Relaxed structures: Ti2Mo2SSe7

One point defect at a time was put into Ti2Mo2SSe7: Ti vacancy (site 1 of 2); Ti vacancy (site 2 of 2). The perfect cell has 36 atoms. Its lattice was held, and the atoms relaxed.

A neutral Ti vacancy (site 1 of 2) in Ti2Mo2SSe7 (P3m1), 36-atom cell, relaxed in r2SCAN+D3(BJ) (VASP):
{"group": "P31m", "cell": {"a": 5.83, "c": 25.492}, "sites": [["Mo", "3c", 0, 0.3327, 0.3662], ["Mo", "3c", 0, 0.3336, 0.8778], ["S", "1a", 0, 0, 0.3085], ["S", "2b", "1/3", "2/3", 0.3084], ["Se", "1a", 0, 0, 0.4317], ["Se", "1a", 0, 0, 0.8138], ["Se", "1a", 0, 0, 0.9416], ["Se", "2b", "1/3", "2/3", 0.4306], ["Se", "2b", "1/3", "2/3", 0.8134], ["Se", "2b", "1/3", "2/3", 0.9416], ["Se", "3c", 0, 0.3189, 0.6912], ["Se", "3c", 0, 0.3333, 0.1901], ["Se", "3c", 0, 0.3334, 0.0626], ["Se", "3c", 0, 0.5306, 0.5576], ["Ti", "1a", 0, 0, 0.1264], ["Ti", "2b", "1/3", "2/3", 0.1265], ["Ti", "2b", "1/3", "2/3", 0.6384]]}

A neutral Ti vacancy (site 1 of 2) in Ti2Mo2SSe7 (P3m1), 36-atom cell, relaxed in rev-vdW-DF2 (VASP):
{"group": "P31m", "cell": {"a": 5.824, "c": 25.468}, "sites": [["Mo", "3c", 0, 0.3326, 0.3659], ["Mo", "3c", 0, 0.3338, 0.8781], ["S", "1a", 0, 0, 0.3077], ["S", "2b", "1/3", "2/3", 0.3077], ["Se", "1a", 0, 0, 0.4324], ["Se", "1a", 0, 0, 0.8133], ["Se", "1a", 0, 0, 0.9427], ["Se", "2b", "1/3", "2/3", 0.4312], ["Se", "2b", "1/3", "2/3", 0.8128], ["Se", "2b", "1/3", "2/3", 0.9428], ["Se", "3c", 0, 0.3163, 0.6919], ["Se", "3c", 0, 0.3333, 0.1908], ["Se", "3c", 0, 0.3334, 0.0617], ["Se", "3c", 0, 0.531, 0.557], ["Ti", "1a", 0, 0, 0.1263], ["Ti", "2b", "1/3", "2/3", 0.1263], ["Ti", "2b", "1/3", "2/3", 0.6381]]}

A neutral Ti vacancy (site 2 of 2) in Ti2Mo2SSe7 (P3m1), 36-atom cell, relaxed in r2SCAN+D3(BJ) (VASP):
{"group": "P31m", "cell": {"a": 5.83, "c": 25.492}, "sites": [["Mo", "3c", 0, 0.3324, 0.8714], ["Mo", "3c", 0, 0.3335, 0.3726], ["S", "1a", 0, 0, 0.315], ["S", "2b", "1/3", "2/3", 0.3146], ["Se", "1a", 0, 0, 0.4372], ["Se", "1a", 0, 0, 0.8074], ["Se", "1a", 0, 0, 0.9364], ["Se", "2b", "1/3", "2/3", 0.4372], ["Se", "2b", "1/3", "2/3", 0.8074], ["Se", "2b", "1/3", "2/3", 0.9351], ["Se", "3c", 0, 0.3182, 0.1951], ["Se", "3c", 0, 0.3333, 0.6861], ["Se", "3c", 0, 0.3334, 0.5586], ["Se", "3c", 0, 0.531, 0.0615], ["Ti", "1a", 0, 0, 0.6224], ["Ti", "2b", "1/3", "2/3", 0.1421], ["Ti", "2b", "1/3", "2/3", 0.6225]]}

A neutral Ti vacancy (site 2 of 2) in Ti2Mo2SSe7 (P3m1), 36-atom cell, relaxed in rev-vdW-DF2 (VASP):
{"group": "P31m", "cell": {"a": 5.824, "c": 25.468}, "sites": [["Mo", "3c", 0, 0.3322, 0.871], ["Mo", "3c", 0, 0.3336, 0.3729], ["S", "1a", 0, 0, 0.3147], ["S", "2b", "1/3", "2/3", 0.3143], ["Se", "1a", 0, 0, 0.4383], ["Se", "1a", 0, 0, 0.8061], ["Se", "1a", 0, 0, 0.9368], ["Se", "2b", "1/3", "2/3", 0.4383], ["Se", "2b", "1/3", "2/3", 0.8062], ["Se", "2b", "1/3", "2/3", 0.9355], ["Se", "3c", 0, 0.3153, 0.1958], ["Se", "3c", 0, 0.3333, 0.6869], ["Se", "3c", 0, 0.3334, 0.5579], ["Se", "3c", 0, 0.5317, 0.0611], ["Ti", "1a", 0, 0, 0.6224], ["Ti", "2b", "1/3", "2/3", 0.1419], ["Ti", "2b", "1/3", "2/3", 0.6224]]}
